Relaxed structures: ReSSe

The amount of Cl in ReSSe was varied, by putting it in place of one S atom (site 1 of 2) in cells of 36 and 12 atoms. In each cell the atoms and the lattice relaxed.

Cl substituting for S (site 1 of 2) in ReSSe (P-1), 8.33% Cl, relaxed in PBE+D3(BJ) (VASP):
36
Lattice="-4.7741 2.0871 6.3261 5.0472 -3.6841 5.787 9.6025 5.7469 0.7753" pbc="T T T"
Se 3.384 1.594 1.824
Se 8.187 4.455 1.773
Re 3.508 -0.787 2.958
Re 1.805 2.686 3.425
Re 8.309 2.695 3.511
Re 4.649 2.895 3.563
Re 6.635 4.97 3.641
Re 9.502 5.153 3.765
S 8.197 0.343 4.344
S 1.75 0.354 4.271
Se -1.678 0.495 4.596
Se 4.811 0.498 4.657
S 0.021 3.145 5.005
S 4.871 6.106 4.963
S 6.494 3.138 5.067
S 12.977 3.124 5.153
Se 3.134 3.39 5.41
Se 9.611 3.379 5.491
Se 0.257 0.761 7.397
Se 6.726 0.771 7.487
S -3.086 1.019 7.736
S 3.364 1.004 7.816
S 5.014 -1.959 7.93
S 9.842 1.013 7.905
Se 5.083 3.66 8.229
Se 11.561 3.646 8.289
Cl 1.686 3.807 8.436
S 8.13 3.798 8.622
Re 0.378 -1.004 9.121
Re 3.257 -0.835 9.242
Re 5.188 1.293 9.362
Re 1.576 1.427 9.395
Re 8.057 1.479 9.473
Re 6.372 4.931 9.938
Se 1.709 -0.313 11.116
Se 6.481 2.569 11.083

Cl substituting for S (site 1 of 2) in ReSSe (P-1), 25% Cl, relaxed in PBE+D3(BJ) (VASP):
12
Lattice="6.5093 -0.0295 0.0233 3.1195 5.7658 0.7161 1.6466 2.1267 6.4462" pbc="T T T"
Se 8.145 4.453 1.763
Se 3.371 1.628 1.855
Cl 6.507 1.654 1.998
S 4.776 4.684 2.15
Re 1.771 2.723 3.469
Re 4.618 2.92 3.626
Re 6.619 4.991 3.654
Re 9.484 5.137 3.741
S 4.844 6.137 4.995
S 6.483 3.152 5.068
Se 3.086 3.412 5.442
Se 7.948 6.286 5.352
